Relaxed structures: PdAgZnIn

In PdAgZnIn, one Zn atom in 8 was replaced by Al, Ni or Au. All runs used one cell of 32 atoms, in which the atoms and the lattice relaxed.

Al substituting for Zn in PdAgZnIn (F-43m), 1 in 8, relaxed in r2SCAN (VASP):
{"group": "F-43m", "cell": {"a": 12.88}, "sites": [["Ag", "16e", 0.1242, 0.1242, 0.3758], ["Ag", "16e", 0.1249, 0.1249, 0.8751], ["Al", "4d", 0.25, 0.25, 0.75], ["In", "4a", 0, 0, 0], ["In", "4b", 0, 0, 0.5], ["In", "24g", 0.002, 0.25, 0.25], ["Pd", "16e", 0.1246, 0.1246, 0.1246], ["Pd", "16e", 0.1286, 0.1286, 0.6286], ["Zn", "4c", 0.25, 0.25, 0.25], ["Zn", "24f", 0, 0, 0.2503]]}

Al substituting for Zn in PdAgZnIn (F-43m), 1 in 8, relaxed in PBEsol (VASP):
{"group": "F-43m", "cell": {"a": 12.784}, "sites": [["Ag", "16e", 0.1243, 0.1243, 0.3757], ["Ag", "16e", 0.1249, 0.1249, 0.8751], ["Al", "4d", 0.25, 0.25, 0.75], ["In", "4a", 0, 0, 0], ["In", "4b", 0, 0, 0.5], ["In", "24g", 0.0021, 0.25, 0.25], ["Pd", "16e", 0.1245, 0.1245, 0.1245], ["Pd", "16e", 0.1281, 0.1281, 0.6281], ["Zn", "4c", 0.25, 0.25, 0.25], ["Zn", "24f", 0, 0, 0.2504]]}

Ni substituting for Zn in PdAgZnIn (F-43m), 1 in 8, relaxed in r2SCAN (VASP):
{"group": "F-43m", "cell": {"a": 12.836}, "sites": [["Ag", "16e", 0.1251, 0.1251, 0.8749], ["Ag", "16e", 0.1261, 0.1261, 0.3739], ["In", "4a", 0, 0, 0], ["In", "4b", 0, 0, 0.5], ["In", "24g", 0.0043, 0.25, 0.75], ["Ni", "4d", 0.25, 0.25, 0.75], ["Pd", "16e", 0.1232, 0.1232, 0.6232], ["Pd", "16e", 0.1258, 0.1258, 0.1258], ["Zn", "4c", 0.25, 0.25, 0.25], ["Zn", "24f", 0, 0, 0.2499]]}

Ni substituting for Zn in PdAgZnIn (F-43m), 1 in 8, relaxed in PBEsol (VASP):
{"group": "F-43m", "cell": {"a": 12.736}, "sites": [["Ag", "16e", 0.1251, 0.1251, 0.8749], ["Ag", "16e", 0.1261, 0.1261, 0.3739], ["In", "4a", 0, 0, 0], ["In", "4b", 0, 0, 0.5], ["In", "24g", 0.0042, 0.25, 0.75], ["Ni", "4d", 0.25, 0.25, 0.75], ["Pd", "16e", 0.1233, 0.1233, 0.6233], ["Pd", "16e", 0.1258, 0.1258, 0.1258], ["Zn", "4c", 0.25, 0.25, 0.25], ["Zn", "24f", 0, 0, 0.2499]]}

Au substituting for Zn in PdAgZnIn (F-43m), 1 in 8, relaxed in r2SCAN (VASP):
{"group": "F-43m", "cell": {"a": 12.894}, "sites": [["Ag", "16e", 0.1222, 0.1222, 0.8778], ["Ag", "16e", 0.126, 0.126, 0.374], ["Au", "4d", 0.25, 0.25, 0.75], ["In", "4a", 0, 0, 0], ["In", "4b", 0, 0, 0.5], ["In", "24g", 0.0026, 0.25, 0.75], ["Pd", "16e", 0.1207, 0.1207, 0.6207], ["Pd", "16e", 0.1255, 0.1255, 0.1255], ["Zn", "4c", 0.25, 0.25, 0.25], ["Zn", "24f", 0, 0, 0.2502]]}

Au substituting for Zn in PdAgZnIn (F-43m), 1 in 8, relaxed in PBEsol (VASP):
{"group": "F-43m", "cell": {"a": 12.791}, "sites": [["Ag", "16e", 0.1223, 0.1223, 0.8777], ["Ag", "16e", 0.126, 0.126, 0.374], ["Au", "4d", 0.25, 0.25, 0.75], ["In", "4a", 0, 0, 0], ["In", "4b", 0, 0, 0.5], ["In", "24g", 0.0028, 0.25, 0.75], ["Pd", "16e", 0.1209, 0.1209, 0.6209], ["Pd", "16e", 0.1257, 0.1257, 0.1257], ["Zn", "4c", 0.25, 0.25, 0.25], ["Zn", "24f", 0, 0, 0.2502]]}
